Relaxed structures: NiCo2S4

One point defect at a time was put into NiCo2S4: S vacancy; Co vacancy; Co-on-Ni antisite. The perfect cell has 28 atoms. Its lattice was held, and the atoms relaxed.

A neutral S vacancy in NiCo2S4 (I41/amd), 28-atom cell, relaxed in PBE:
27
Lattice="0 4.6714 4.6714 0 4.6714 -4.6714 -9.3425 0 0" pbc="T T T"
S -3.583 3.591 -3.591
S -5.739 5.732 -3.59
S -8.103 3.492 -3.492
Co -5.864 3.483 -3.483
Ni -2.339 2.339 -2.339
Ni -6.827 6.806 -2.134
S -8.071 1.258 -1.258
Co -8.202 3.495 -1.348
Co -5.807 1.163 -1.163
S -5.962 3.398 -1.222
Co -1.177 5.83 -1.159
S -3.409 5.92 -1.249
S -3.569 1.081 -1.081
S -1.063 3.583 -1.071
S -5.739 8.261 -1.061
S -8.274 5.692 -1.021
Ni -0.023 0.029 -0.029
Ni -4.689 4.676 -0.005
Co -1.294 3.54 1.132
S -1.063 5.743 1.088
Co -3.495 1.185 1.167
S -3.461 3.426 1.246
Co -8.202 6.019 1.177
S -1.227 1.299 1.259
S -5.962 5.893 1.274
S -1.227 3.412 3.372
Co -3.495 3.505 3.486

A neutral Co vacancy in NiCo2S4 (I41/amd), 28-atom cell, relaxed in PBE:
{"group": "P2/m", "cell": {"a": 6.606, "b": 6.606, "c": 9.342, "beta": 90.0}, "sites": [["Co", "1b", 0, 0.5, 0], ["Co", "1e", 0.5, 0.5, 0], ["Co", "1g", 0.5, 0, 0.5], ["Co", "4o", 0.2419, 0.2449, 0.7465], ["Ni", "2m", 0.2536, 0, 0.1256], ["Ni", "2n", 0.2549, 0.5, 0.3777], ["S", "2m", 0.015, 0, 0.7503], ["S", "2m", 0.4761, 0, 0.7404], ["S", "2n", 0.0151, 0.5, 0.7598], ["S", "2n", 0.4739, 0.5, 0.7603], ["S", "4o", 0.2504, 0.2703, 0.99], ["S", "4o", 0.2542, 0.2351, 0.5095]]}

A neutral Co-on-Ni antisite in NiCo2S4 (I41/amd), 28-atom cell, relaxed in PBE:
{"group": "P-4m2", "cell": {"a": 6.606, "c": 9.342}, "sites": [["Co", "1d", 0, 0, 0.5], ["Co", "4j", 0, 0.2494, 0.8751], ["Co", "4k", 0.2503, 0.5, 0.6246], ["Ni", "1b", 0.5, 0.5, 0], ["Ni", "2g", 0, 0.5, 0.2495], ["S", "4j", 0, 0.2314, 0.1154], ["S", "4j", 0, 0.264, 0.632], ["S", "4k", 0.2309, 0.5, 0.8651], ["S", "4k", 0.2687, 0.5, 0.3842]]}
